Relaxed structures: Ag12Sn3Sb

The amount of Mg in Ag12Sn3Sb was varied, by putting it in place of one Ag atom (site 3 of 8) in cells of 32 and 16 atoms. In each cell the atoms and the lattice relaxed.

Ag12Sn3Sb (Pmm2), relaxed in LDA (CP2K):
{"group": "Pmm2", "cell": {"a": 4.723, "b": 5.924, "c": 10.244}, "sites": [["Ag", "1b", 0, 0.5, 0.1629], ["Ag", "1b", 0, 0.5, 0.6627], ["Ag", "1c", 0.5, 0, 0.3369], ["Ag", "1c", 0.5, 0, 0.8409], ["Ag", "2g", 0, 0.252, 0.4165], ["Ag", "2g", 0, 0.2532, 0.9204], ["Ag", "2h", 0.5, 0.2491, 0.0825], ["Ag", "2h", 0.5, 0.2519, 0.5794], ["Sb", "1a", 0, 0, 0.6669], ["Sn", "1a", 0, 0, 0.1664], ["Sn", "1d", 0.5, 0.5, 0.3321], ["Sn", "1d", 0.5, 0.5, 0.8338]]}

Mg substituting for Ag (site 3 of 8) in Ag12Sn3Sb (Pmm2), 4.17% Mg, relaxed in r2SCAN (VASP):
32
Lattice="-4.8005 6.0475 -0.0036 -4.8005 -6.0475 0.0036 4.8005 -0.0062 10.4977" pbc="T T T"
Ag -7.199 -1.507 0.856
Ag -2.402 -1.507 0.856
Ag -7.204 1.512 0.859
Ag -2.397 1.512 0.859
Ag -4.801 -3.024 1.736
Sn -4.8 0.002 1.732
Sn 0 -0.014 1.704
Ag -4.8 3.018 1.708
Sn -2.373 -3.015 3.492
Ag -7.205 0.003 3.53
Ag -2.396 0.003 3.53
Sn -2.427 3.033 3.489
Ag -4.8 -1.555 4.364
Ag 0 -1.523 4.368
Ag -4.8 1.5 4.375
Mg 0 1.486 4.392
Ag -2.399 -4.52 6.074
Ag -2.4 -1.529 6.074
Ag -2.401 1.528 6.07
Ag -2.4 4.519 6.07
Ag 0 -3.027 6.97
Sb -4.8 -0.01 6.979
Sb 0 -0.002 7.022
Ag 0 3.023 6.97
Sn -2.4 -3.026 8.762
Ag -2.408 0.001 8.833
Ag 2.408 0.001 8.833
Sn -2.401 3.021 8.759
Ag 0 -4.509 9.669
Ag 0 -1.541 9.687
Ag 0 1.537 9.675
Ag 0 4.512 9.666

Mg substituting for Ag (site 3 of 8) in Ag12Sn3Sb (Pmm2), 4.17% Mg, relaxed in PBEsol (VASP):
32
Lattice="-4.7618 5.951 -0.0062 -4.7618 -5.951 0.0062 4.7618 -0.0107 10.3676" pbc="T T T"
Ag -7.138 -1.485 0.843
Ag -2.385 -1.485 0.843
Ag -7.146 1.486 0.848
Ag -2.377 1.486 0.848
Ag -4.762 -2.978 1.711
Sn -4.762 0.002 1.73
Sn 0 -0.022 1.682
Ag -4.762 2.969 1.672
Sn -2.343 -2.96 3.432
Sn -2.419 2.991 3.426
Ag -7.151 0.008 3.495
Ag -2.373 0.008 3.495
Ag -4.762 -1.529 4.314
Ag 0 -1.495 4.323
Ag -4.762 1.477 4.33
Mg 0 1.468 4.354
Ag -2.379 -4.456 6.011
Ag -2.382 -1.498 6.001
Ag -2.383 1.495 6.005
Ag -2.38 4.453 5.995
Ag 0 -2.98 6.871
Sb -4.762 -0.014 6.91
Ag 0 2.968 6.871
Sb 0 -0.019 6.978
Sn -2.38 -2.984 8.637
Sn -2.382 2.967 8.631
Ag -2.395 -0.007 8.717
Ag 2.395 -0.007 8.717
Ag 0 -4.443 9.544
Ag 0 4.431 9.533
Ag 0 -1.514 9.564
Ag 0 1.495 9.551

Mg substituting for Ag (site 3 of 8) in Ag12Sn3Sb (Pmm2), 4.17% Mg, relaxed in LDA (CP2K):
32
Lattice="-4.728 5.9103 -0.0037 -4.728 -5.9103 0.0037 4.728 -0.0064 10.3134" pbc="T T T"
Ag -7.087 -1.477 0.837
Ag -2.368 -1.477 0.837
Ag -7.097 1.473 0.847
Ag -2.359 1.473 0.847
Ag -4.728 -2.957 1.698
Sn -4.728 0.002 1.721
Sn 0 -0.023 1.672
Ag -4.728 2.949 1.661
Sn -2.323 -2.934 3.408
Sn -2.405 2.976 3.404
Ag -7.097 0.012 3.479
Ag -2.359 0.012 3.479
Ag -4.728 -1.519 4.288
Ag 0 -1.481 4.297
Ag -4.728 1.472 4.303
Mg 0 1.461 4.338
Ag -2.362 -4.422 5.973
Ag -2.365 -1.487 5.962
Ag -2.366 1.489 5.97
Ag -2.363 4.424 5.958
Ag 0 -2.958 6.825
Ag 0 2.948 6.836
Sb -4.728 -0.013 6.877
Sb 0 -0.024 6.953
Sn -2.361 -2.959 8.585
Sn -2.367 2.951 8.581
Ag -2.379 -0.001 8.684
Ag 2.379 -0.001 8.684
Ag 0 -4.403 9.495
Ag 0 -1.502 9.52
Ag 0 1.492 9.508
Ag 0 4.402 9.486

Mg substituting for Ag (site 3 of 8) in Ag12Sn3Sb (Pmm2), 8.33% Mg, relaxed in r2SCAN (VASP):
16
Lattice="4.7985 0 0 0 6.0085 -0.0019 0 -0.0031 10.6138" pbc="T T T"
Ag 2.399 1.504 0.858
Ag 2.399 4.513 0.852
Ag 0 2.995 1.74
Sn 0 6.003 1.74
Sn 2.399 3.023 3.495
Ag 2.399 0.018 3.576
Ag 0 4.456 4.41
Mg 0 1.44 4.463
Ag 2.399 1.533 6.118
Ag 2.399 4.504 6.118
Ag 0 3.014 7.044
Sb 0 0.004 7.126
Sn 2.399 3.005 8.835
Ag 2.399 0.004 8.937
Ag 0 1.536 9.785
Ag 0 4.484 9.8

Mg substituting for Ag (site 3 of 8) in Ag12Sn3Sb (Pmm2), 8.33% Mg, relaxed in PBEsol (VASP):
16
Lattice="4.7636 0 0 0 5.9165 -0.005 0 -0.0085 10.4734" pbc="T T T"
Ag 2.382 4.439 0.831
Ag 2.382 1.472 0.851
Ag 0 2.946 1.704
Sn 0 5.901 1.718
Sn 2.382 2.996 3.42
Ag 2.382 0.03 3.535
Mg 0 1.429 4.422
Ag 0 4.392 4.352
Ag 2.382 4.441 6.033
Ag 2.382 1.499 6.052
Ag 0 2.959 6.936
Sb 0 5.899 7.068
Sn 2.382 2.95 8.7
Ag 2.382 -0.004 8.814
Ag 0 1.5 9.652
Ag 0 4.413 9.659
